Relaxed structures: CaCuIn2

Films of CaCuIn2 with (010) faces were cut to different thicknesses. Each has the bulk's composition, and bare surfaces. The in-plane lattice was held at the bulk's, and all atoms relaxed.

CaCuIn2 (Cmcm), relaxed in PBEsol (our DFT code):
{"group": "Cmcm", "cell": {"a": 4.369, "b": 10.612, "c": 7.43}, "sites": [["Ca", "4c", 0, 0.0665, 0.75], ["Cu", "4c", 0, 0.2167, 0.25], ["In", "8f", 0, 0.3563, 0.5512]]}

CaCuIn2 (Cmcm), relaxed in LDA (SIESTA):
{"group": "Cmcm", "cell": {"a": 4.352, "b": 10.425, "c": 7.293}, "sites": [["Ca", "4c", 0, 0.07, 0.75], ["Cu", "4c", 0, 0.2132, 0.25], ["In", "8f", 0, 0.3587, 0.55]]}

The (010) surface of CaCuIn2 (Cmcm), 5.3 Å film, relaxed in PBEsol (our DFT code):
8
Lattice="7.4312 0 0 0 4.3698 0 0 0 16.8831" pbc="T T F"
Ca 1.858 0 6.539
In 4.091 2.185 7.34
In 7.055 2.185 7.34
Cu 5.573 0 7.987
Cu 1.858 2.185 8.896
In 0.376 0 9.543
In 3.34 0 9.543
Ca 5.573 2.185 10.344

The (010) surface of CaCuIn2 (Cmcm), 5.3 Å film, relaxed in r2SCAN (our DFT code):
8
Lattice="7.4672 0 0 0 4.4214 0 0 0 16.8831" pbc="T T F"
Ca 1.867 0 6.516
In 4.113 2.211 7.343
In 7.088 2.211 7.343
Cu 5.6 0 7.983
Cu 1.867 2.211 8.9
In 0.379 0 9.54
In 3.354 0 9.54
Ca 5.6 2.211 10.367

The (010) surface of CaCuIn2 (Cmcm), 5.3 Å film, relaxed in LDA (SIESTA):
8
Lattice="7.2925 0 0 0 4.352 0 0 0 16.8831" pbc="T T F"
Ca 1.823 0 6.603
In 4.003 2.176 7.32
In 6.936 2.176 7.32
Cu 5.469 0 7.956
Cu 1.823 2.176 8.927
In 0.357 0 9.563
In 3.29 0 9.563
Ca 5.469 2.176 10.28

The (010) surface of CaCuIn2 (Cmcm), 10.6 Å film, relaxed in PBEsol (our DFT code):
16
Lattice="7.4312 0 0 0 4.3698 0 0 0 22.2" pbc="T T F"
Ca 1.858 0 6.665
In 4.114 2.185 7.345
In 7.033 2.185 7.345
Cu 5.573 0 8.089
Cu 1.858 2.185 8.842
In 0.362 0 9.601
In 3.353 0 9.601
Ca 5.573 2.185 10.453
Ca 1.858 2.185 11.747
In 4.078 0 12.599
In 7.069 0 12.599
Cu 5.573 2.185 13.358
Cu 1.858 0 14.111
In 0.398 2.185 14.855
In 3.317 2.185 14.855
Ca 5.573 0 15.535

The (010) surface of CaCuIn2 (Cmcm), 10.6 Å film, relaxed in r2SCAN (our DFT code):
16
Lattice="7.4672 0 0 0 4.4214 0 0 0 22.2" pbc="T T F"
Ca 1.867 0 6.617
In 4.138 2.211 7.323
In 7.063 2.211 7.323
Cu 5.6 0 8.075
Cu 1.867 2.211 8.829
In 0.369 0 9.579
In 3.365 0 9.579
Ca 5.6 2.211 10.445
Ca 1.867 2.211 11.755
In 4.103 0 12.621
In 7.098 0 12.621
Cu 5.6 2.211 13.371
Cu 1.867 0 14.125
In 0.405 2.211 14.877
In 3.329 2.211 14.877
Ca 5.6 0 15.583

The (010) surface of CaCuIn2 (Cmcm), 10.6 Å film, relaxed in LDA (SIESTA):
16
Lattice="7.2925 0 0 0 4.352 0 0 0 22.2" pbc="T T F"
Ca 1.823 0 6.762
In 4.026 2.176 7.376
In 6.912 2.176 7.376
Cu 5.469 0 8.11
Cu 1.823 2.176 8.915
In 0.346 0 9.644
In 3.3 0 9.644
Ca 5.469 2.176 10.436
Ca 1.823 2.176 11.765
In 3.993 0 12.556
In 6.946 0 12.556
Cu 5.469 2.176 13.285
Cu 1.823 0 14.09
In 0.38 2.176 14.824
In 3.266 2.176 14.824
Ca 5.469 0 15.438

The (010) surface of CaCuIn2 (Cmcm), 16.0 Å film, relaxed in PBEsol (our DFT code):
24
Lattice="7.4312 0 0 0 4.3698 0 0 0 27.517" pbc="T T F"
Ca 1.858 0 6.622
In 4.114 2.185 7.318
In 7.033 2.185 7.318
Cu 5.573 0 8.081
Cu 1.858 2.185 8.839
In 0.366 0 9.58
In 3.349 0 9.58
Ca 5.573 2.185 10.417
Ca 1.858 2.185 11.785
In 4.09 0 12.625
In 7.057 0 12.625
Cu 5.573 2.185 13.406
Cu 1.858 0 14.111
In 0.374 2.185 14.892
In 3.341 2.185 14.892
Ca 5.573 0 15.732
Ca 1.858 0 17.1
In 4.082 2.185 17.937
In 7.065 2.185 17.937
Cu 5.573 0 18.678
Cu 1.858 2.185 19.436
In 0.399 0 20.199
In 3.317 0 20.199
Ca 5.573 2.185 20.895

The (010) surface of CaCuIn2 (Cmcm), 16.0 Å film, relaxed in r2SCAN (our DFT code):
24
Lattice="7.4672 0 0 0 4.4214 0 0 0 27.517" pbc="T T F"
Ca 1.867 0 6.534
In 4.138 2.211 7.26
In 7.063 2.211 7.26
Cu 5.6 0 8.033
Cu 1.867 2.211 8.791
In 0.374 0 9.523
In 3.359 0 9.523
Ca 5.6 2.211 10.38
Ca 1.867 2.211 11.76
In 4.112 0 12.622
In 7.088 0 12.622
Cu 5.6 2.211 13.399
Cu 1.867 0 14.118
In 0.379 2.211 14.895
In 3.355 2.211 14.895
Ca 5.6 0 15.757
Ca 1.867 0 17.137
In 4.108 2.211 17.994
In 7.093 2.211 17.994
Cu 5.6 0 18.726
Cu 1.867 2.211 19.484
In 0.404 0 20.257
In 3.329 0 20.257
Ca 5.6 2.211 20.983

The (010) surface of CaCuIn2 (Cmcm), 16.0 Å film, relaxed in LDA (SIESTA):
24
Lattice="7.2925 0 0 0 4.352 0 0 0 27.517" pbc="T T F"
Ca 1.823 0 6.776
In 4.026 2.176 7.398
In 6.913 2.176 7.398
Cu 5.469 0 8.148
Cu 1.823 2.176 8.969
In 0.349 0 9.674
In 3.298 0 9.674
Ca 5.469 2.176 10.449
Ca 1.823 2.176 11.859
In 4.005 0 12.621
In 6.933 0 12.621
Cu 5.469 2.176 13.381
Cu 1.823 0 14.136
In 0.359 2.176 14.896
In 3.287 2.176 14.896
Ca 5.469 0 15.658
Ca 1.823 0 17.068
In 3.995 2.176 17.843
In 6.944 2.176 17.843
Cu 5.469 0 18.548
Cu 1.823 2.176 19.369
In 0.38 0 20.119
In 3.267 0 20.119
Ca 5.469 2.176 20.741
